Relaxed structures: Al3InN4

In Al3InN4, one N atom in 16 was replaced by C, P or As. All runs used one cell of 32 atoms, in which the atoms and the lattice relaxed.

C substituting for N in Al3InN4 (P-43m), 1 in 16, spin-polarized, relaxed in PBEsol (VASP):
{"group": "R3m", "cell": {"a": 12.881, "c": 7.812}, "sites": [["Al", "9b", 0.0832, 0.1664, 0.4155], ["Al", "9b", 0.1727, 0.0864, 0.082], ["Al", "18c", 0.0843, 0.4161, 0.4165], ["C", "3a", 0, 0, 0.0264], ["In", "3a", 0, 0, 0.7487], ["In", "9b", 0.0026, 0.5013, 0.7483], ["N", "9b", 0.0007, 0.5004, 0.0189], ["N", "9b", 0.0897, 0.1794, 0.6619], ["N", "9b", 0.1551, 0.0776, 0.3287], ["N", "18c", 0.0872, 0.4069, 0.66]]}

P substituting for N in Al3InN4 (P-43m), 1 in 16, relaxed in PBEsol (VASP):
{"group": "R3m", "cell": {"a": 13.002, "c": 7.91}, "sites": [["Al", "9b", 0.0841, 0.1682, 0.1646], ["Al", "9b", 0.192, 0.096, 0.8422], ["Al", "18c", 0.0869, 0.4168, 0.1667], ["In", "3a", 0, 0, 0.4704], ["In", "9b", 0.0052, 0.5026, 0.5024], ["N", "9b", 0.0002, 0.5001, 0.7689], ["N", "9b", 0.0913, 0.1827, 0.4062], ["N", "9b", 0.1588, 0.0794, 0.0825], ["N", "18c", 0.0835, 0.4033, 0.4104], ["P", "3a", 0, 0, 0.7668]]}

As substituting for N in Al3InN4 (P-43m), 1 in 16, relaxed in PBEsol (VASP):
{"group": "R3m", "cell": {"a": 13.037, "c": 7.925}, "sites": [["Al", "9b", 0.0843, 0.1686, 0.4142], ["Al", "9b", 0.1961, 0.098, 0.0937], ["Al", "18c", 0.0875, 0.4168, 0.4168], ["As", "3a", 0, 0, 0.0169], ["In", "3a", 0, 0, 0.7136], ["In", "9b", 0.006, 0.503, 0.7529], ["N", "9b", 0.0001, 0.5001, 0.0189], ["N", "9b", 0.0917, 0.1833, 0.6554], ["N", "9b", 0.1597, 0.0798, 0.3333], ["N", "18c", 0.0826, 0.4022, 0.6605]]}
